Relaxed structures: Ni2AuCu

In Ni2AuCu, every Ni atom was replaced by Co, Pd or Pt. Each began in the structure of Ni2AuCu, and the atoms and the lattice relaxed within its symmetry.

Ni2AuCu (P4/mmm), spin-polarized, relaxed in PBEsol (our DFT code):
{"group": "P4/mmm", "cell": {"a": 3.66, "c": 3.661}, "sites": [["Au", "1a", 0, 0, 0], ["Cu", "1c", 0.5, 0.5, 0], ["Ni", "2e", 0, 0.5, 0.5]]}

Ni2AuCu (P4/mmm), spin-polarized, relaxed in r2SCAN-L (VASP):
{"group": "P4/mmm", "cell": {"a": 3.712, "c": 3.705}, "sites": [["Au", "1a", 0, 0, 0], ["Cu", "1c", 0.5, 0.5, 0], ["Ni", "2e", 0, 0.5, 0.5]]}

Ni2AuCu (P4/mmm), spin-polarized, relaxed in HSE06 (our DFT code) (doubtful):
{"group": "P4/mmm", "cell": {"a": 3.756, "c": 3.822}, "sites": [["Au", "1a", 0, 0, 0], ["Cu", "1c", 0.5, 0.5, 0], ["Ni", "2e", 0, 0.5, 0.5]]}

Co2AuCu (P4/mmm), spin-polarized, relaxed in PBEsol (our DFT code):
{"group": "P4/mmm", "cell": {"a": 3.6, "c": 3.836}, "sites": [["Au", "1a", 0, 0, 0], ["Co", "2e", 0, 0.5, 0.5], ["Cu", "1c", 0.5, 0.5, 0]]}

Co2AuCu (P4/mmm), spin-polarized, relaxed in r2SCAN-L (VASP):
{"group": "P4/mmm", "cell": {"a": 3.638, "c": 3.944}, "sites": [["Au", "1a", 0, 0, 0], ["Co", "2e", 0, 0.5, 0.5], ["Cu", "1c", 0.5, 0.5, 0]]}

Co2AuCu (P4/mmm), spin-polarized, relaxed in HSE06 (our DFT code):
{"group": "P4/mmm", "cell": {"a": 3.67, "c": 4.065}, "sites": [["Au", "1a", 0, 0, 0], ["Co", "2e", 0, 0.5, 0.5], ["Cu", "1c", 0.5, 0.5, 0]]}

Pd2AuCu (P4/mmm), relaxed in r2SCAN (our DFT code):
{"group": "P4/mmm", "cell": {"a": 3.872, "c": 3.949}, "sites": [["Au", "1a", 0, 0, 0], ["Cu", "1c", 0.5, 0.5, 0], ["Pd", "2e", 0, 0.5, 0.5]]}

Pd2AuCu (P4/mmm), relaxed in PBEsol (our DFT code):
{"group": "P4/mmm", "cell": {"a": 3.85, "c": 3.897}, "sites": [["Au", "1a", 0, 0, 0], ["Cu", "1c", 0.5, 0.5, 0], ["Pd", "2e", 0, 0.5, 0.5]]}

Pd2AuCu (P4/mmm), relaxed in r2SCAN-L (VASP):
{"group": "P4/mmm", "cell": {"a": 3.909, "c": 3.975}, "sites": [["Au", "1a", 0, 0, 0], ["Cu", "1c", 0.5, 0.5, 0], ["Pd", "2e", 0, 0.5, 0.5]]}

Pd2AuCu (P4/mmm), relaxed in HSE06 (our DFT code):
{"group": "P4/mmm", "cell": {"a": 3.903, "c": 3.928}, "sites": [["Au", "1a", 0, 0, 0], ["Cu", "1c", 0.5, 0.5, 0], ["Pd", "2e", 0, 0.5, 0.5]]}

Pt2AuCu (P4/mmm), relaxed in r2SCAN (our DFT code):
{"group": "P4/mmm", "cell": {"a": 3.889, "c": 3.963}, "sites": [["Au", "1a", 0, 0, 0], ["Cu", "1c", 0.5, 0.5, 0], ["Pt", "2e", 0, 0.5, 0.5]]}

Pt2AuCu (P4/mmm), relaxed in PBEsol (our DFT code):
{"group": "P4/mmm", "cell": {"a": 3.875, "c": 3.91}, "sites": [["Au", "1a", 0, 0, 0], ["Cu", "1c", 0.5, 0.5, 0], ["Pt", "2e", 0, 0.5, 0.5]]}

Pt2AuCu (P4/mmm), relaxed in r2SCAN-L (VASP):
{"group": "P4/mmm", "cell": {"a": 3.919, "c": 4.012}, "sites": [["Au", "1a", 0, 0, 0], ["Cu", "1c", 0.5, 0.5, 0], ["Pt", "2e", 0, 0.5, 0.5]]}

Pt2AuCu (P4/mmm), relaxed in HSE06 (our DFT code):
{"group": "P4/mmm", "cell": {"a": 3.881, "c": 3.996}, "sites": [["Au", "1a", 0, 0, 0], ["Cu", "1c", 0.5, 0.5, 0], ["Pt", "2e", 0, 0.5, 0.5]]}

Pt2AuCu (P4/mmm), held on the lattice of Ni2AuCu, relaxed in r2SCAN (our DFT code):
{"group": "P4/mmm", "cell": {"a": 3.683, "c": 3.684}, "sites": [["Au", "1a", 0, 0, 0], ["Cu", "1c", 0.5, 0.5, 0], ["Pt", "2e", 0, 0.5, 0.5]]}

Pt2AuCu (P4/mmm), held on the lattice of Ni2AuCu, relaxed in PBEsol (our DFT code):
{"group": "P4/mmm", "cell": {"a": 3.661, "c": 3.66}, "sites": [["Au", "1a", 0, 0, 0], ["Cu", "1c", 0.5, 0.5, 0], ["Pt", "2e", 0, 0.5, 0.5]]}

Pt2AuCu (P4/mmm), held on the lattice of Ni2AuCu, relaxed in r2SCAN-L (VASP):
{"group": "P4/mmm", "cell": {"a": 3.711, "c": 3.705}, "sites": [["Au", "1a", 0, 0, 0], ["Cu", "1c", 0.5, 0.5, 0], ["Pt", "2e", 0, 0.5, 0.5]]}

Pt2AuCu (P4/mmm), held on the lattice of Ni2AuCu, relaxed in HSE06 (our DFT code):
{"group": "P4/mmm", "cell": {"a": 3.758, "c": 3.819}, "sites": [["Au", "1a", 0, 0, 0], ["Cu", "1c", 0.5, 0.5, 0], ["Pt", "2e", 0, 0.5, 0.5]]}
